Relaxed structures: CsSnCl2Br

Biaxial strain was applied to CsSnCl2Br in the (001) plane. Positive strain is tensile. The atoms and the rest of the lattice relaxed, so that the only stress is the imposed one.

CsSnCl2Br (P4/mmm), unstable to distortion according to a learned potential, relaxed in SCAN (VASP):
{"group": "P4/mmm", "cell": {"a": 5.555, "c": 5.848}, "sites": [["Br", "1b", 0, 0, 0.5], ["Cl", "2f", 0, 0.5, 0], ["Cs", "1d", 0.5, 0.5, 0.5], ["Sn", "1a", 0, 0, 0]]}

CsSnCl2Br (P4/mmm), +1% biaxial strain in the (001) plane, relaxed in r2SCAN (VASP):
{"group": "P4/mmm", "cell": {"a": 5.625, "c": 5.842}, "sites": [["Br", "1b", 0, 0, 0.5], ["Cl", "2f", 0, 0.5, 0], ["Cs", "1d", 0.5, 0.5, 0.5], ["Sn", "1a", 0, 0, 0]]}

CsSnCl2Br (P4/mmm), +1% biaxial strain in the (001) plane, relaxed in PBEsol (ABINIT):
{"group": "P4/mmm", "cell": {"a": 5.58, "c": 5.79}, "sites": [["Br", "1b", 0, 0, 0.5], ["Cl", "2f", 0, 0.5, 0], ["Cs", "1d", 0.5, 0.5, 0.5], ["Sn", "1a", 0, 0, 0]]}

CsSnCl2Br (P4/mmm), +1% biaxial strain in the (001) plane, relaxed in SCAN (VASP):
{"group": "P4/mmm", "cell": {"a": 5.61, "c": 5.829}, "sites": [["Br", "1b", 0, 0, 0.5], ["Cl", "2f", 0, 0.5, 0], ["Cs", "1d", 0.5, 0.5, 0.5], ["Sn", "1a", 0, 0, 0]]}

CsSnCl2Br (P4/mmm), +2% biaxial strain in the (001) plane, relaxed in r2SCAN (VASP):
{"group": "P4/mmm", "cell": {"a": 5.68, "c": 5.824}, "sites": [["Br", "1b", 0, 0, 0.5], ["Cl", "2f", 0, 0.5, 0], ["Cs", "1d", 0.5, 0.5, 0.5], ["Sn", "1a", 0, 0, 0]]}

CsSnCl2Br (P4/mmm), +2% biaxial strain in the (001) plane, relaxed in PBEsol (ABINIT):
{"group": "P4/mmm", "cell": {"a": 5.636, "c": 5.774}, "sites": [["Br", "1b", 0, 0, 0.5], ["Cl", "2f", 0, 0.5, 0], ["Cs", "1d", 0.5, 0.5, 0.5], ["Sn", "1a", 0, 0, 0]]}

CsSnCl2Br (P4/mmm), +2% biaxial strain in the (001) plane, relaxed in SCAN (VASP):
{"group": "P4/mmm", "cell": {"a": 5.666, "c": 5.811}, "sites": [["Br", "1b", 0, 0, 0.5], ["Cl", "2f", 0, 0.5, 0], ["Cs", "1d", 0.5, 0.5, 0.5], ["Sn", "1a", 0, 0, 0]]}

CsSnCl2Br (P4/mmm), +3% biaxial strain in the (001) plane, relaxed in r2SCAN (VASP):
{"group": "P4/mmm", "cell": {"a": 5.736, "c": 5.807}, "sites": [["Br", "1b", 0, 0, 0.5], ["Cl", "2f", 0, 0.5, 0], ["Cs", "1d", 0.5, 0.5, 0.5], ["Sn", "1a", 0, 0, 0]]}

CsSnCl2Br (P4/mmm), +3% biaxial strain in the (001) plane, relaxed in PBEsol (ABINIT):
{"group": "P4/mmm", "cell": {"a": 5.691, "c": 5.761}, "sites": [["Br", "1b", 0, 0, 0.5], ["Cl", "2f", 0, 0.5, 0], ["Cs", "1d", 0.5, 0.5, 0.5], ["Sn", "1a", 0, 0, 0]]}

CsSnCl2Br (P4/mmm), +3% biaxial strain in the (001) plane, relaxed in SCAN (VASP):
{"group": "P4/mmm", "cell": {"a": 5.721, "c": 5.793}, "sites": [["Br", "1b", 0, 0, 0.5], ["Cl", "2f", 0, 0.5, 0], ["Cs", "1d", 0.5, 0.5, 0.5], ["Sn", "1a", 0, 0, 0]]}

CsSnCl2Br (P4/mmm), +3% biaxial strain in the (001) plane, other dimensions held, relaxed in r2SCAN (VASP):
{"group": "P4/mmm", "cell": {"a": 5.736, "c": 5.86}, "sites": [["Br", "1b", 0, 0, 0.5], ["Cl", "2f", 0, 0.5, 0], ["Cs", "1d", 0.5, 0.5, 0.5], ["Sn", "1a", 0, 0, 0]]}

CsSnCl2Br (P4/mmm), +3% biaxial strain in the (001) plane, other dimensions held, relaxed in PBEsol (ABINIT):
{"group": "P4/mmm", "cell": {"a": 5.691, "c": 5.808}, "sites": [["Br", "1b", 0, 0, 0.5], ["Cl", "2f", 0, 0.5, 0], ["Cs", "1d", 0.5, 0.5, 0.5], ["Sn", "1a", 0, 0, 0]]}

CsSnCl2Br (P4/mmm), +3% biaxial strain in the (001) plane, other dimensions held, relaxed in SCAN (VASP):
{"group": "P4/mmm", "cell": {"a": 5.721, "c": 5.848}, "sites": [["Br", "1b", 0, 0, 0.5], ["Cl", "2f", 0, 0.5, 0], ["Cs", "1d", 0.5, 0.5, 0.5], ["Sn", "1a", 0, 0, 0]]}
